Ni4Ti3Al (Im-3m)

Ni4Ti3Al was derived from NiAl (Pm-3m) by replacing 75% of the Al by Ti in an ordered pattern.

Method
We optimised the atoms and lattice with plane-wave PBEsol in GPAW, keeping the symmetry. For comparison we relaxed it with the machine-learned potential MACE-MPA-0 and LAK (VASP).

Computing times, on virtual CPUs of a shared server
Method | k-points | One run
PBEsol (GPAW) | 9×9×9 | 2.4 min on 4 CPUs
LAK (VASP) | 9×9×9 | not given
MACE-MPA-0 | n/a | under 1 s on 1 CPU
One run is the wall time to compute the 8-atom cell from scratch, at fixed geometry with those k-points, plus any analysis of its bands, orbitals and charges, which differs between methods.

The density of states is a broadened average over interpolated bands, and can be 20% or more from the value at the Fermi level itself. The properties listed below are for a state with no moment on Ni.

Properties
Property | PBEsol | MACE-MPA-0 | LAK
Formation energy (eV/atom) | −0.436 | −0.412 | n/a
Volume per atom (Å³) | 12.83 | 13.27 | 13.56
Bulk modulus (GPa) | n/a | 142 | n/a
Density of states at E_F (states/eV per atom) | 1.15 | n/a | 1.10

It has no band gap in PBEsol, and the states at the Fermi level are mainly Ni d and Ti d.

Stability
At 0 K, MACE-MPA-0 finds it unstable, with imaginary vibration at the zone centre (down to 65i cm⁻¹).

Structure
The crystal is cubic, Im-3m (No. 229), with a = 5.899 Å. Its sites are Ti 6b (0, 0, 1/2); Al 2a (0, 0, 0); Ni 8c (1/4, 1/4, 1/4).